Orthorhombic YNiGe from first principles

The starting structure is Materials Project mp-1103655.

VASP relaxed the atoms and the lattice in PBE, with PBE PAW potentials (Ni_pv, Ge_d, Y_sv), a 520 eV cutoff, Gaussian smearing of 0.1 eV and 4×6×4 k-points along the computed cell's own vectors. The spins are collinear and spin–orbit coupling is left out, so no moment has an orbital part. An atom's moment is the part within a sphere round it, so the atoms' moments needn't add up to the cell's.

Computing times, on virtual CPUs of a shared Intel Xeon server
Method | k-points | Work | Runs | Total CPU time
PBE (VASP) | 4×6×4 | 1 cell of 12 atoms, relaxed | 5 | 6 h
A total includes any relaxation, mostly from another method's geometry, and further runs for band edges, spin states, other properties or references, whose cells and meshes can differ.

The PBE formation energy is against the pure elements, each relaxed by the same method, and has no fitted corrections. In a test on known compounds, such values lay typically 0.05 eV per atom from measured enthalpies, and over 0.18 in one case of ten. It doesn't show whether the crystal is stable against other compounds.

Net spin moment of the 12-atom cell: PBE gives 0.00 μB
Formation energy: PBE gives −0.810 eV/atom
Volume: PBE gives 17.79 Å³ per atom

In PBE the state given has no atom with a moment of 0.1 μB or more, and no gap or one of under 0.1 eV. Its spins started with sizes of 1.5 μB on Ni. The crystal was first relaxed from a start with parallel spins, and two other patterns of signs were then tried at that geometry. Both ended with much the same moments as the first. An order that wasn't tried may lie lower. The relaxation kept the symmetry of the atoms and their starting spins. Any distortions of under 0.02 Å were then averaged out.

The crystal is orthorhombic (Pnma). Its 12-atom cell in JSON:
{"lattice_angstrom": [[6.9288, 0.0, 0.0], [0.0, 4.2339, 0.0], [0.0, 0.0, 7.2785]], "species": ["Ni", "Ni", "Ni", "Ni", "Ge", "Ge", "Ge", "Ge", "Y", "Y", "Y", "Y"], "fractional": [[0.3063, 0.25, 0.5814], [0.8063, 0.25, 0.9186], [0.6937, 0.75, 0.4186], [0.1937, 0.75, 0.0814], [0.6965, 0.25, 0.5886], [0.1965, 0.25, 0.9114], [0.3035, 0.75, 0.4114], [0.8035, 0.75, 0.0886], [0.508, 0.25, 0.2065], [0.008, 0.25, 0.2935], [0.492, 0.75, 0.7935], [0.992, 0.75, 0.7065]]}

Spin moments in μB, in the same order of atoms:
PBE: 0.00 0.00 0.00 0.00 0.00 0.00 0.00 0.00 0.00 0.00 0.00 0.00